Crystal record: BaPb2I6 (R-3m)

The starting structure is a calculated one, made by putting other elements into a structure from the Materials Project or the Crystallography Open Database and relaxing it with the learned potential PET-OMat.

Method
The geometry is from r2SCAN+rVV10 (our DFT code, 500 eV cutoff) under symmetry constraints. Single-point runs followed with the hybrid HSE06 (our DFT code). Values from rVV10 (our DFT code) follow a separate relaxation.

Computing times, on virtual CPUs of a shared AMD EPYC server
Method | k-points | One run
r2SCAN+rVV10 (our DFT code) | 6×6×6 | 1.9 min on 2 CPUs
r2SCAN+rVV10 (VASP) | 6×6×6 | not given
rVV10 (our DFT code) | 6×6×6 | 69 s on 1 CPU
TASK (VASP) | 6×6×6 | not given
r2SCAN (our DFT code) | 6×6×6 | 59 s on 1 CPU
HSE06 (our DFT code) | 3×3×3 | 53 s on 2 CPUs
HISS (our DFT code) | 3×3×3 | 63 s on 2 CPUs
One run is the wall time to compute the 9-atom cell from scratch, at fixed geometry with those k-points, plus any analysis of its bands, orbitals and charges, which differs between methods.

Spin-orbit coupling is left out of the properties listed below, though the crystal holds I and Pb. The formation energy's elemental references include the I2 molecule.

Structure
The crystal is trigonal (R-3m). Its primitive cell in extended XYZ format, in Å:
9
Lattice="-4.7352 0 0 2.3676 -4.1008 0 2.3676 1.3669 20.9359" pbc="T T T"
I 0 0 5.297
I 0 -2.734 15.639
I 0 0 12.078
I 0 -2.734 8.858
I 0 0 18.92
I 0 -2.734 2.016
Ba 0 0 0
Pb -2.368 -1.367 7.077
Pb 2.368 -1.367 13.859

Properties
Property | r2SCAN+rVV10 | HSE06 | rVV10
Band gap (eV) | 2.56 | 2.95 | 2.02
Formation energy (eV/atom) | −1.408 | n/a | −1.348
Volume per atom (Å³) | 45.17 | n/a | 45.19
Bulk modulus (GPa) | n/a | n/a | 16
Harmonic-mean electron mass (m_e) | 0.395 | n/a | 0.354
Harmonic-mean hole mass (m_e) | 1.99 | n/a | n/a

In r2SCAN+rVV10 the gap is indirect; the valence edge is mainly I p; the conduction edge is mainly Pb p. TASK in the program VASP disagrees on the harmonic-mean electron mass, giving 0.504 m_e.

Stability
At 0 K, r2SCAN+rVV10 finds no imaginary vibration at the zone centre.